Computed properties of VW2MoSe8 (Imm2)

This crystal was derived from TaW2MoSe8 (Imm2; itself made from WSe2 by substitution) by replacing Ta by V.

r2SCAN+D3(BJ): meta-GGA DFT (VASP), gave the structure
rev-vdW-DF2: plane-wave DFT (VASP), relaxed for itself

Computing times, on virtual CPUs of a shared Intel Xeon server
Method | k-points | One run
r2SCAN+D3(BJ) (VASP) | 9×9×9 | 5.3 min on 16 CPUs
rev-vdW-DF2 (VASP) | 9×9×9 | 3 min on 16 CPUs
One run is the wall time to compute the 12-atom cell from scratch, at fixed geometry with those k-points, plus any analysis of its bands, orbitals and charges, which differs between methods.

The density of states is a broadened average over interpolated bands, and can be 20% or more from the value at the Fermi level itself.

data_VW2MoSe8
_symmetry_space_group_name_H-M 'Imm2'
_symmetry_Int_Tables_number 44
_cell_length_a 3.304
_cell_length_b 25.727
_cell_length_c 5.734
_cell_angle_alpha 90
_cell_angle_beta 90
_cell_angle_gamma 90
loop_
_atom_site_label
_atom_site_fract_x
_atom_site_fract_y
_atom_site_fract_z
Se1 0 0.3146 0.3334
Se2 0 0.4379 0.6734
Se3 0 0.1855 0.3328
Se4 0 0.0629 0.661
Mo1 0 0.5 0.3346
V1 0 0 0.3314
W1 0 0.2499 0.6663

Property | Method and value
Formation energy (eV/atom) | r2SCAN+D3(BJ) gives −0.681, rev-vdW-DF2 gives −0.615
Volume per atom (Å³) | r2SCAN+D3(BJ) gives 20.31, rev-vdW-DF2 gives 20.33
Density of states within 0.4 eV of E_F (states/eV per atom) | r2SCAN+D3(BJ) gives 0.33, rev-vdW-DF2 gives 0.36

It has no band gap in r2SCAN+D3(BJ), and the states at the Fermi level are mainly V d and Mo d. The tight-binding model GFN1-xTB disagrees on the density of states within 0.4 eV of E_F, giving 0.58 states/eV per atom.